Relaxed structures: In4NP2As

In In4NP2As, every In atom was replaced by Al or Ga. Each began in the structure of In4NP2As, and the atoms and the lattice relaxed within its symmetry.

In4NP2As (Amm2), relaxed in PBEsol:
{"group": "Amm2", "cell": {"a": 4.011, "b": 8.122, "c": 11.435}, "sites": [["As", "2a", 0, 0, 0.8706], ["In", "2b", 0.5, 0, 0.0076], ["In", "2b", 0.5, 0, 0.478], ["In", "4d", 0, 0.2207, 0.2593], ["N", "2a", 0, 0, 0.3739], ["P", "4e", 0.5, 0.245, 0.6257]]}

Al4NP2As (Amm2), relaxed in PBEsol:
{"group": "Amm2", "cell": {"a": 3.684, "b": 7.475, "c": 10.47}, "sites": [["Al", "2b", 0.5, 0, 0.0073], ["Al", "2b", 0.5, 0, 0.4744], ["Al", "4d", 0, 0.2134, 0.2623], ["As", "2a", 0, 0, 0.868], ["N", "2a", 0, 0, 0.3724], ["P", "4e", 0.5, 0.2449, 0.6267]]}

Ga4NP2As (Amm2), relaxed in r2SCAN:
{"group": "Amm2", "cell": {"a": 3.729, "b": 7.5, "c": 10.553}, "sites": [["As", "2a", 0, 0, 0.8713], ["Ga", "2b", 0.5, 0, 0.0055], ["Ga", "2b", 0.5, 0, 0.4798], ["Ga", "4d", 0, 0.219, 0.2594], ["N", "2a", 0, 0, 0.3722], ["P", "4e", 0.5, 0.2497, 0.6261]]}

Ga4NP2As (Amm2), relaxed in PBEsol:
{"group": "Amm2", "cell": {"a": 3.715, "b": 7.494, "c": 10.539}, "sites": [["As", "2a", 0, 0, 0.8705], ["Ga", "2b", 0.5, 0, 0.0062], ["Ga", "2b", 0.5, 0, 0.4789], ["Ga", "4d", 0, 0.2181, 0.2596], ["N", "2a", 0, 0, 0.3728], ["P", "4e", 0.5, 0.2488, 0.6262]]}
